Crystal record: Ba2Pt2SnSbGe4 (Amm2)

Ba2Pt2SnSbGe4 was modelled from BaPtSnGe2 (I4mm) by replacing 50% of the Sn by Sb in an ordered pattern.

Method
We optimised the atoms and lattice with plane-wave r2SCAN in our DFT code, keeping the symmetry. For comparison we relaxed it with PBEsol (our DFT code) and the machine-learned potential PET-OMAD-S.

Computing times, on virtual CPUs of a shared AMD EPYC server
Method | k-points | One run
r2SCAN (our DFT code) | 6×6×5 | 2.5 min on 1 CPU
PBEsol (our DFT code) | 6×6×5 | 1.8 min on 1 CPU
LAK (VASP) | 6×6×5 | not given
TASK (VASP) | 6×6×5 | not given
HSE06 (our DFT code) | 6×6×5 | 75 s on 8 CPUs
HSE12s+SOC (our DFT code) | 6×6×5 | 21 min on 16 CPUs
PET-OMAD-S | n/a | under 1 s on 1 CPU
One run is the wall time to compute the 10-atom cell from scratch, at fixed geometry with those k-points, plus any analysis of its bands, orbitals and charges, which differs between methods.

The density of states is a broadened average over interpolated bands, and can be 20% or more from the value at the Fermi level itself. A review of the runs doubts the density of states, as the average over energy may be far from the value at the Fermi level itself, and can even change the other way.

Structure
The crystal is orthorhombic (Amm2). Its primitive cell in JSON:
{"lattice_angstrom": [[-2.3741, -2.3741, -5.2344], [2.3741, 2.3741, -5.2344], [4.7485, -4.7485, 0.0]], "species": ["Ge", "Ge", "Ge", "Ge", "Sb", "Sn", "Ba", "Ba", "Pt", "Pt"], "fractional": [[0.4972, 0.993, 0.7476], [0.993, 0.4972, 0.2524], [0.993, 0.4972, 0.7476], [0.4972, 0.993, 0.2524], [0.396, 0.396, 0.0], [0.8984, 0.8984, 0.5], [0.9989, 0.9989, 0.0], [0.4961, 0.4961, 0.5], [0.157, 0.157, 0.5], [0.6569, 0.6569, 0.0]]}

Properties
Property | r2SCAN | PBEsol | PET-OMAD-S
Formation energy (eV/atom) | −0.693 | −0.702 | −0.678
Volume per atom (Å³) | 23.60 | 22.97 | 23.01
Bulk modulus (GPa) | n/a | 82 | 75
Density of states within 0.4 eV of E_F (states/eV per atom) | 0.32 | 0.33 | n/a
Shear modulus (GPa) | n/a | 39 | 33

It has no band gap in r2SCAN. It has none in HSE06 or HSE12s+SOC either.

Stability
At 0 K, r2SCAN finds no imaginary vibration at the zone centre.